Trigonal Pb3ZnSSe3 from first principles

Pb3ZnSSe3 was derived from Cd3ZnSSe3 (R3m; itself made from Cd3ZnSe4 by substitution) by replacing Cd by Pb.

Structure relaxed by PBE in our DFT code. Also run on that structure: the hybrid PBEsol0 (our DFT code). Relaxed separately: the machine-learned potential PET-OMat-S.

Computing times, on virtual CPUs of a shared Intel Xeon (Granite Rapids) server
Method | k-points | One run
PBE (our DFT code) | 5×5×5 | 1.8 min on 1 CPU
revTPSS (VASP) | 5×5×5 | not given
PBEsol0 (our DFT code) | 3×3×3 | 2.3 min on 2 CPUs
PET-OMat-S | n/a | under 1 s on 1 CPU
One run is the wall time to compute the 8-atom cell from scratch, at fixed geometry with those k-points, plus any analysis of its bands, orbitals and charges, which differs between methods.

The cell's proportions changed by 27% as it relaxed. A machine-learned potential finds that this structure, once disturbed, distorts and gains at least 33 meV per atom. The PBEsol0 k-mesh misses a band edge, which was reached by a step of 0.20 eV along the PBE bands. Spin-orbit coupling is left out of the properties listed below, though the crystal holds Pb. The formation energy's elemental references include the S8 molecule.

The crystal is trigonal (R3m). Its primitive cell in extended XYZ format, in Å:
8
Lattice="4.1821 2.4146 4.3069 -4.1821 2.4146 4.3069 0 -4.8291 4.3069" pbc="T T T"
S 0 0 10.471
Zn 0 0 12.805
Se 2.206 1.274 5.273
Se -2.206 1.274 5.273
Se 0 -2.547 5.273
Pb 1.842 1.063 8.503
Pb -1.842 1.063 8.503
Pb 0 -2.127 8.503

Method | Band gap (eV) | Formation energy (eV/atom) | Volume per atom (Å³) | Mean static permittivity
PBE | 0.95 | −0.456 | 32.62 | 14.5
PBEsol0 | 2.15 | n/a | n/a | n/a
PET-OMat-S | n/a | −0.463 | 32.79 | n/a

In PBE the gap is indirect.

At 0 K, PBE finds almost no stiffness against one strain.